Relaxed structures: AuCuSn8

In AuCuSn8, one Cu atom in 4 was replaced by Li, Mn or Fe. All runs used one cell of 40 atoms, in which the atoms and the lattice relaxed.

AuCuSn8 (C222), relaxed in PBE:
{"group": "C222", "cell": {"a": 6.488, "b": 12.2, "c": 6.459}, "sites": [["Au", "2c", 0, 0.5, 0.5], ["Cu", "2a", 0, 0, 0], ["Sn", "8l", 0.1638, 0.1303, 0.6808], ["Sn", "8l", 0.179, 0.3718, 0.1647]]}

Li substituting for Cu in AuCuSn8 (C222), 1 in 4, relaxed in PBE:
{"group": "F222", "cell": {"a": 12.927, "b": 12.968, "c": 24.468}, "sites": [["Au", "8h", 0.25, 0.25, 0.5004], ["Au", "8i", 0.25, 0.0006, 0.75], ["Cu", "4b", 0, 0, 0.5], ["Cu", "8j", 0.0006, 0.25, 0.75], ["Li", "4a", 0, 0, 0], ["Sn", "16k", 0.0822, 0.0894, 0.6864], ["Sn", "16k", 0.0824, 0.0896, 0.1866], ["Sn", "16k", 0.0838, 0.1633, 0.0661], ["Sn", "16k", 0.084, 0.159, 0.5647], ["Sn", "16k", 0.1591, 0.168, 0.3154], ["Sn", "16k", 0.1592, 0.0828, 0.4352], ["Sn", "16k", 0.1598, 0.0837, 0.9334], ["Sn", "16k", 0.1604, 0.1685, 0.8157]]}

Mn substituting for Cu in AuCuSn8 (C222), 1 in 4, spin-polarized, relaxed in PBE:
{"group": "F222", "cell": {"a": 12.938, "b": 12.995, "c": 24.236}, "sites": [["Au", "8h", 0.25, 0.25, 0.5007], ["Au", "8i", 0.25, 0.0004, 0.25], ["Cu", "4a", 0, 0, 0], ["Cu", "8j", 0.001, 0.25, 0.25], ["Mn", "4b", 0, 0, 0.5], ["Sn", "16k", 0.08, 0.1597, 0.5624], ["Sn", "16k", 0.0825, 0.0897, 0.6853], ["Sn", "16k", 0.0826, 0.0895, 0.1867], ["Sn", "16k", 0.0846, 0.16, 0.0646], ["Sn", "16k", 0.158, 0.0839, 0.9344], ["Sn", "16k", 0.1592, 0.1683, 0.8144], ["Sn", "16k", 0.1594, 0.1675, 0.3173], ["Sn", "16k", 0.1599, 0.0795, 0.4367]]}

Fe substituting for Cu in AuCuSn8 (C222), 1 in 4, relaxed in PBE:
{"group": "F222", "cell": {"a": 12.925, "b": 13.001, "c": 24.089}, "sites": [["Au", "8h", 0.25, 0.25, 0.0008], ["Au", "8i", 0.25, 0.001, 0.75], ["Cu", "4b", 0, 0, 0.5], ["Cu", "8j", 0.0009, 0.25, 0.75], ["Fe", "4a", 0, 0, 0], ["Sn", "16k", 0.0778, 0.1568, 0.0607], ["Sn", "16k", 0.0822, 0.1617, 0.5636], ["Sn", "16k", 0.0825, 0.0901, 0.6863], ["Sn", "16k", 0.0827, 0.09, 0.185], ["Sn", "16k", 0.1579, 0.0771, 0.9389], ["Sn", "16k", 0.1588, 0.1672, 0.8182], ["Sn", "16k", 0.1594, 0.1682, 0.3146], ["Sn", "16k", 0.1598, 0.0821, 0.4351]]}
